Relaxed structures: Co2Al13Cd

Biaxial strain was applied to Co2Al13Cd in the (001) plane. Positive strain is tensile. Indices refer to the conventional cell of the ordered crystal (Amm2). The atoms and the rest of the lattice relaxed, so that the only stress is the imposed one.

Co2Al13Cd (Amm2), relaxed in PBE (VASP):
{"group": "Amm2", "cell": {"a": 8.549, "b": 5.282, "c": 11.73}, "sites": [["Al", "2a", 0, 0, 0.162], ["Al", "2b", 0.5, 0, 0.1749], ["Al", "2b", 0.5, 0, 0.6844], ["Al", "4c", 0.2439, 0, 0.3156], ["Al", "4d", 0, 0.2473, 0.9127], ["Al", "4e", 0.5, 0.2459, 0.8981], ["Al", "8f", 0.2584, 0.2499, 0.0631], ["Cd", "2a", 0, 0, 0.6945], ["Co", "4c", 0.2506, 0, 0.8894]]}

Co2Al13Cd (Amm2), -1% biaxial strain in the (001) plane, relaxed in PBE (VASP):
{"group": "Amm2", "cell": {"a": 8.463, "b": 5.229, "c": 11.892}, "sites": [["Al", "2a", 0, 0, 0.1573], ["Al", "2b", 0.5, 0, 0.1758], ["Al", "2b", 0.5, 0, 0.6887], ["Al", "4c", 0.2415, 0, 0.3136], ["Al", "4d", 0, 0.2481, 0.9151], ["Al", "4e", 0.5, 0.2471, 0.897], ["Al", "8f", 0.2603, 0.2497, 0.5619], ["Cd", "2a", 0, 0, 0.7008], ["Co", "4c", 0.2506, 0, 0.8892]]}

Co2Al13Cd (Amm2), -0.5% biaxial strain in the (001) plane, relaxed in PBE (VASP):
{"group": "Amm2", "cell": {"a": 8.505, "b": 5.255, "c": 11.811}, "sites": [["Al", "2a", 0, 0, 0.1599], ["Al", "2b", 0.5, 0, 0.1754], ["Al", "2b", 0.5, 0, 0.6868], ["Al", "4c", 0.2429, 0, 0.3146], ["Al", "4d", 0, 0.2477, 0.9135], ["Al", "4e", 0.5, 0.2465, 0.8978], ["Al", "8f", 0.2592, 0.2499, 0.5625], ["Cd", "2a", 0, 0, 0.6973], ["Co", "4c", 0.2506, 0, 0.8893]]}

Co2Al13Cd (Amm2), +0.5% biaxial strain in the (001) plane, relaxed in PBE (VASP):
{"group": "Amm2", "cell": {"a": 8.591, "b": 5.308, "c": 11.653}, "sites": [["Al", "2a", 0, 0, 0.1637], ["Al", "2b", 0.5, 0, 0.1746], ["Al", "2b", 0.5, 0, 0.6825], ["Al", "4c", 0.2448, 0, 0.3165], ["Al", "4d", 0, 0.2468, 0.9119], ["Al", "4e", 0.5, 0.2454, 0.8985], ["Al", "8f", 0.2579, 0.2497, 0.0636], ["Cd", "2a", 0, 0, 0.6918], ["Co", "4c", 0.2508, 0, 0.8896]]}

Co2Al13Cd (Amm2), +1% biaxial strain in the (001) plane, relaxed in PBE (VASP):
{"group": "Amm2", "cell": {"a": 8.633, "b": 5.335, "c": 11.561}, "sites": [["Al", "2a", 0, 0, 0.1643], ["Al", "2b", 0.5, 0, 0.1747], ["Al", "2b", 0.5, 0, 0.6801], ["Al", "4c", 0.2451, 0, 0.3172], ["Al", "4d", 0, 0.2464, 0.9119], ["Al", "4e", 0.5, 0.2448, 0.8986], ["Al", "8f", 0.2581, 0.2496, 0.0643], ["Cd", "2a", 0, 0, 0.6892], ["Co", "4c", 0.2502, 0, 0.8897]]}

Co2Al13Cd (Amm2), +1% biaxial strain in the (001) plane, other dimensions held, relaxed in PBE (VASP):
{"group": "Amm2", "cell": {"a": 8.633, "b": 5.335, "c": 11.728}, "sites": [["Al", "2a", 0, 0, 0.1656], ["Al", "2b", 0.5, 0, 0.1757], ["Al", "2b", 0.5, 0, 0.6806], ["Al", "4c", 0.2451, 0, 0.3175], ["Al", "4d", 0, 0.2462, 0.9108], ["Al", "4e", 0.5, 0.2445, 0.8978], ["Al", "8f", 0.2578, 0.2493, 0.0635], ["Cd", "2a", 0, 0, 0.6898], ["Co", "4c", 0.2503, 0, 0.8912]]}
